C10H8N2O2Te (P-1)

C10H8N2O2Te was derived from C10H8N2O2S (P-1) by replacing S by Te.

The geometry is from rVV10 (our DFT code, 420 eV cutoff) under symmetry constraints. Values from the hybrid HSE06+D3(BJ) (our DFT code) follow a separate relaxation.

Computing times, on virtual CPUs of a shared AMD EPYC server
Method | k-points | One run
rVV10 (our DFT code) | 5×3×2 | 54 s on 1 CPU
mBEEF (VASP) | 5×3×2 | not given
r2SCAN+D3(BJ) (GPAW) | 5×3×2 | not given
DD-RSH-CAM (our DFT code) | 3×2×1 | 1.7 min on 1 CPU
HSE06+D3(BJ) (our DFT code) | 4×3×2 | 58 s on 4 CPUs
One run is the wall time to compute the 46-atom cell from scratch, at fixed geometry with those k-points, plus any analysis of its bands, orbitals and charges, which differs between methods. One run of DD-RSH-CAM (our DFT code) leaves out the run for its permittivity. Semilocal runs correct the energies, forces and stresses of HSE06+D3(BJ) (our DFT code) for a coarse k-mesh, and a single run's time leaves them out.

Spin-orbit coupling is left out of the properties listed below, though the crystal holds Te. The formation energy's elemental references include diamond-cubic C. HSE06+D3(BJ) (our DFT code): In tests on layered crystals, this functional made a layer's own lattice about 1% too small, and put the layers about 3% too close. The HSE06+D3(BJ) k-mesh is coarse, which can put its gap about 0.05 eV off.

Triclinic, P-1 (No. 2), with a = 4.717 Å, b = 6.611 Å, c = 15.881 Å, α = 99.0°, β = 97.1°, γ = 92.7°
H 2i (0.243, 0.568, 0.2897), 2i (0.045, 0.554, 0.6703), 2i (0.663, 0.031, 0.1248), 2i (0.242, 0.429, 0.1008), 2i (0.587, 0.353, 0.2181), 2i (0.217, 0.949, 0.0298), 2i (0.002, 0.723, 0.0330), 2i (0.722, 0.288, 0.0336)
C 2i (0.030, 0.588, 0.3101), 2i (0.200, 0.023, 0.3400), 2i (0.061, 0.012, 0.2507), 2i (0.356, 0.119, 0.8555), 2i (0.428, 0.736, 0.1023), 2i (0.411, 0.546, 0.1306), 2i (0.605, 0.504, 0.1984), 2i (0.159, 0.158, 0.7866), 2i (0.178, 0.351, 0.7586), 2i (0.220, 0.783, 0.0290)
N 2i (0.383, 0.180, 0.3694), 2i (0.543, 0.317, 0.3967)
O 2i (0.239, 0.138, 0.5475), 2i (0.123, 0.148, 0.2088)
Te 2i (0.139, 0.812, 0.4287)

Property | rVV10 | HSE06+D3(BJ)
Band gap (eV) | 1.60 | 3.11
Formation energy (eV/atom) | −0.097 | −0.015
Volume per atom (Å³) | 10.53 | 10.63
Bulk modulus (GPa) | 15 | n/a

In rVV10 the gap is indirect; the conduction edge is mainly N p. The hybrid DD-RSH-CAM in our DFT code disagrees on the band gap, giving 3.93 eV.

At 0 K, rVV10 finds no imaginary vibration at the zone centre.